Trigonal Sc4PdCu2Ga from first principles

The starting structure is a calculated one from the Alexandria database (agm004797707).

r2SCAN: meta-GGA DFT (our DFT code), gave the structure
HSE06: hybrid DFT (our DFT code), at the r2SCAN geometry
PBEsol: plane-wave DFT (our DFT code), relaxed for itself
PET-OMat-S: machine-learned potential, relaxed for itself

Computing times, on virtual CPUs of a shared AMD EPYC server
Method | k-points | One run
r2SCAN (our DFT code) | 10×10×10 | 94 s on 1 CPU
r2SCAN (VASP) | 10×10×10 | not given
PBEsol (our DFT code) | 10×10×10 | 75 s on 1 CPU
r2SCAN+rVV10 (our DFT code) | 10×10×10 | 66 s on 1 CPU
HSE06 (our DFT code) | 10×10×10 | 63 s on 16 CPUs
HISS (our DFT code) | 10×10×10 | 57 s on 16 CPUs
PET-OMat-S | n/a | under 1 s on 1 CPU
One run is the wall time to compute the 8-atom cell from scratch, at fixed geometry with those k-points, plus any analysis of its bands, orbitals and charges, which differs between methods.

HSE06 tends to make a metal's bands too wide and its moments too large, so a GGA is often nearer to measurement. The density of states is a broadened average over interpolated bands, and can be 20% or more from the value at the Fermi level itself.

The crystal is trigonal (R-3m). Its primitive cell in extended XYZ format, in Å:
8
Lattice="-2.3179 4.0147 0 2.3179 4.0147 0 2.3179 -1.3382 -7.5894" pbc="T T T"
Sc 0 2.676 -4.78
Sc 2.318 4.015 -2.809
Sc 2.318 1.338 -6.671
Sc 0 5.353 -0.918
Cu 0 2.676 -1.964
Cu 2.318 4.015 -5.625
Ga 2.318 1.338 -3.795
Pd 0 0 0

Property | r2SCAN | HSE06 | PBEsol | PET-OMat-S
Formation energy (eV/atom) | −0.563 | n/a | −0.536 | −0.531
Volume per atom (Å³) | 17.66 | n/a | 17.21 | 17.95
Bulk modulus (GPa) | n/a | n/a | 101 | 90
Density of states at E_F (states/eV per atom) | 0.68 | 0.57 | 0.76 | n/a
Shear modulus (GPa) | n/a | n/a | 43 | 38
Debye temperature from elasticity (K) | n/a | n/a | 349 | 333
Highest phonon at Γ (cm⁻¹) | n/a | n/a | 239 | 230

It has no band gap in r2SCAN. It has none in HSE06 or HISS either.

At 0 K, PBEsol finds no imaginary vibration at the zone centre.